Relaxed structures: W2CSi

Films of W2CSi with (11-20) faces were cut to different thicknesses. Each has the bulk's composition, and bare surfaces. Indices refer to the conventional cell of the ordered crystal (P-6m2). The in-plane lattice was held at the bulk's, and all atoms relaxed.

The (11-20) surface of W2CSi (P-6m2), 5.9 Å film, relaxed in PBEsol:
16
Lattice="6.5001 0 0 0 5.1434 0 0 0 17.4547" pbc="T T F"
Si 3.25 4.359 6.439
W 1.341 2.695 6.672
W 5.159 2.695 6.672
C 0 4.157 6.719
C 0 1.632 7.914
Si 3.25 1.659 7.894
W 1.376 5.118 7.998
W 5.124 5.118 7.998
W 1.376 2.546 9.457
W 5.124 2.546 9.457
C 0 4.204 9.541
Si 3.25 4.231 9.561
C 0 1.585 10.736
W 1.341 0.123 10.782
W 5.159 0.123 10.782
Si 3.25 1.788 11.016

The (11-20) surface of W2CSi (P-6m2), 7.4 Å film, relaxed in PBEsol:
20
Lattice="6.5001 0 0 0 5.1434 0 0 0 18.9397" pbc="T T F"
Si 3.25 4.34 6.388
W 1.33 2.696 6.655
W 5.17 2.696 6.655
C 0 4.177 6.7
Si 3.25 1.68 7.902
C 0 1.667 7.985
W 1.377 5.116 7.997
W 5.123 5.116 7.997
W 1.387 2.545 9.47
W 5.113 2.545 9.47
C 0 4.252 9.47
Si 3.25 4.259 9.47
W 1.377 5.116 10.943
W 5.123 5.116 10.943
C 0 1.667 10.954
Si 3.25 1.68 11.037
C 0 4.177 12.239
W 1.33 2.696 12.284
W 5.17 2.696 12.284
Si 3.25 4.34 12.552

The (11-20) surface of W2CSi (P-6m2), 8.9 Å film, relaxed in PBEsol:
24
Lattice="6.5001 0 0 0 5.1434 0 0 0 20.4246" pbc="T T F"
Si 3.25 4.347 6.385
W 1.329 2.704 6.663
W 5.171 2.704 6.663
C 0 4.189 6.694
Si 3.25 1.661 7.873
C 0 1.671 7.992
W 1.374 5.113 7.994
W 5.126 5.113 7.994
W 1.392 2.559 9.467
W 5.108 2.559 9.467
C 0 4.249 9.516
Si 3.25 4.279 9.473
C 0 1.678 10.909
Si 3.25 1.707 10.952
W 1.392 5.131 10.958
W 5.108 5.131 10.958
W 1.374 2.541 12.43
W 5.126 2.541 12.43
C 0 4.242 12.433
Si 3.25 4.233 12.551
C 0 1.617 13.73
W 1.329 0.132 13.762
W 5.171 0.132 13.762
Si 3.25 1.775 14.04

The (11-20) surface of W2CSi (P-6m2), 10.4 Å film, relaxed in PBEsol:
28
Lattice="6.5001 0 0 0 5.1434 0 0 0 21.9095" pbc="T T F"
Si 3.25 4.363 6.384
W 1.332 2.709 6.67
W 5.168 2.709 6.67
C 0 4.191 6.693
Si 3.25 1.65 7.871
C 0 1.679 7.998
W 1.367 5.116 7.996
W 5.133 5.116 7.996
Si 3.25 4.267 9.45
W 1.389 2.555 9.468
W 5.111 2.555 9.468
C 0 4.255 9.528
C 0 1.686 10.955
Si 3.25 1.724 10.955
W 1.403 5.136 10.955
W 5.097 5.136 10.955
W 1.389 2.555 12.441
W 5.111 2.555 12.441
C 0 4.255 12.382
Si 3.25 4.267 12.46
C 0 1.679 13.911
W 1.367 5.116 13.913
W 5.133 5.116 13.913
Si 3.25 1.65 14.039
W 1.332 2.709 15.239
W 5.168 2.709 15.239
C 0 4.191 15.217
Si 3.25 4.363 15.525
